Tetragonal Co2Ni2Si from first principles

Co2Ni2Si was modelled from Ni4Si (C2/m) by making a 1 + 1 superlattice of Ni and Co (001) planes.

Method
VASP relaxed the cell in PBEsol, with PBE PAW potentials (Si, Co, Ni), a 450 eV cutoff, Gaussian smearing of 0.1 eV. That geometry also served for v2-sregTM (VASP) and r2SCAN (VASP). A copy was also relaxed with the machine-learned potential PET-OMat-S.

Computing times, on virtual CPUs of a shared Intel Xeon server
Method | k-points | One run
PBEsol (VASP) | 9×6×6 | not given
v2-sregTM (VASP) | 9×6×6 | not given
r2SCAN (VASP) | 9×6×6 | not given
PET-OMat-S | n/a | under 1 s on 1 CPU
PBEsol+DMFT (w2dynamics) | 10×6×6 | 11 min on 8 CPUs
One run is the wall time to compute the 10-atom cell from scratch, at fixed geometry with those k-points, plus any analysis of its bands, orbitals and charges, which differs between methods. DMFT's k-points and times are for primitive cells, which can have fewer atoms, and one run covers its bands and all the iterations of its loop.

v2-sregTM is a simplified and regularised form of Tao and Mo's meta-GGA. The density of states is a broadened average over interpolated bands, and can be 20% or more from the value at the Fermi level itself. Bulk Co2Ni2Si (1 + 1 superlattice) was computed with parallel spins. At its relaxed geometry under PBEsol, one antiparallel start ends about 75 meV per magnetic atom higher, and no other order was tried.

Structure
The crystal is tetragonal, P4/m (No. 83), with a = 5.409 Å, c = 3.532 Å. Its sites are Si 1a (0, 0, 0), 1d (1/2, 1/2, 1/2); Co 4j (0.399, 0.199, 0); Ni 4k (0.102, 0.302, 1/2).

Properties
Property | Method and value
Formation energy (eV/atom) | PBEsol gives −0.295, PET-OMat-S gives −0.244
Spin moment per atom (μB) | PBEsol gives 0.52, v2-sregTM gives 0.58, r2SCAN gives 0.71
Volume per atom (Å³) | PBEsol gives 10.33, PET-OMat-S gives 10.72
Bulk modulus (GPa) | PET-OMat-S gives 206
Density of states within 0.4 eV of E_F (states/eV per atom) | PBEsol gives 1.18, v2-sregTM gives 0.94, r2SCAN gives 0.84

It has no band gap in PBEsol, and the states at the Fermi level are mainly Co d and Ni d. Dynamical mean-field theory (PBEsol+DMFT in w2dynamics; U = 7.3 eV and J = 0.88 eV on Co d; U = 8.5 eV and J = 0.93 eV on Ni d) describes the paramagnet at 600 K. Such results depend on U and J. The paramagnet is a Fermi liquid. It has a mass enhancement of 1.8 and no large unscreened d moment.

Stability
At 0 K, PET-OMat-S finds no imaginary vibration in a supercell of 80 atoms.